Relaxed structures: Li3Bi

In Li3Bi, every Bi atom was replaced by As or Sb. Each began in the structure of Li3Bi, and the atoms and the lattice relaxed within its symmetry.

Li3Bi (Fm-3m), relaxed in PBE (VASP):
{"group": "Fm-3m", "cell": {"a": 6.715}, "sites": [["Bi", "4a", 0, 0, 0], ["Li", "4b", 0, 0, 0.5], ["Li", "8c", 0.25, 0.25, 0.25]]}

Li3As (Fm-3m), relaxed in PBE (VASP):
{"group": "Fm-3m", "cell": {"a": 6.131}, "sites": [["As", "4a", 0, 0, 0], ["Li", "4b", 0, 0, 0.5], ["Li", "8c", 0.25, 0.25, 0.25]]}

Li3Sb (Fm-3m), held on the lattice of Li3Bi, relaxed in PBE (VASP):
{"group": "Fm-3m", "cell": {"a": 6.715}, "sites": [["Li", "4b", 0, 0, 0.5], ["Li", "8c", 0.25, 0.25, 0.25], ["Sb", "4a", 0, 0, 0]]}
